Relaxed structures: Cd3ZnO4

In Cd3ZnO4, a fraction x of the Cd atoms was replaced by Mg. Every composition used one cell of 8 atoms with 3 of these sites, and the atoms and the lattice relaxed.

Cd3ZnO4 (Cmmm), relaxed in PBEsol (VASP):
{"group": "Cmmm", "cell": {"a": 6.525, "b": 9.182, "c": 3.28}, "sites": [["Cd", "2a", 0, 0, 0], ["Cd", "4f", 0.25, 0.25, 0.5], ["O", "4h", 0.2447, 0.5, 0.5], ["O", "4i", 0, 0.274, 0], ["Zn", "2b", 0, 0.5, 0]]}

Cd3ZnO4 (Cmmm), relaxed in BLYP+D3 (SIESTA):
{"group": "Cmmm", "cell": {"a": 6.681, "b": 9.362, "c": 3.367}, "sites": [["Cd", "2a", 0, 0, 0], ["Cd", "4f", 0.25, 0.25, 0.5], ["O", "4h", 0.2486, 0, 0.5], ["O", "4i", 0, 0.2787, 0], ["Zn", "2b", 0, 0.5, 0]]}

MgCd2ZnO4 (Cmmm), unstable to distortion according to a learned potential, relaxed in PBEsol (VASP):
{"group": "Cmmm", "cell": {"a": 6.586, "b": 8.918, "c": 3.202}, "sites": [["Cd", "4f", 0.25, 0.25, 0.5], ["Mg", "2a", 0, 0, 0], ["O", "4h", 0.2153, 0, 0.5], ["O", "4i", 0, 0.2781, 0], ["Zn", "2b", 0, 0.5, 0]]}

MgCd2ZnO4 (Cmmm), unstable to distortion according to a learned potential, relaxed in BLYP+D3 (SIESTA):
{"group": "Cmmm", "cell": {"a": 6.837, "b": 8.954, "c": 3.258}, "sites": [["Cd", "4f", 0.25, 0.25, 0.5], ["Mg", "2a", 0, 0, 0], ["O", "4h", 0.2071, 0, 0.5], ["O", "4i", 0, 0.279, 0], ["Zn", "2b", 0, 0.5, 0]]}

Mg3ZnO4 (Cmmm), relaxed in PBEsol (VASP):
{"group": "Cmmm", "cell": {"a": 5.971, "b": 8.451, "c": 2.992}, "sites": [["Mg", "2a", 0, 0, 0], ["Mg", "4f", 0.25, 0.25, 0.5], ["O", "4h", 0.245, 0, 0.5], ["O", "4i", 0, 0.2471, 0], ["Zn", "2b", 0, 0.5, 0]]}
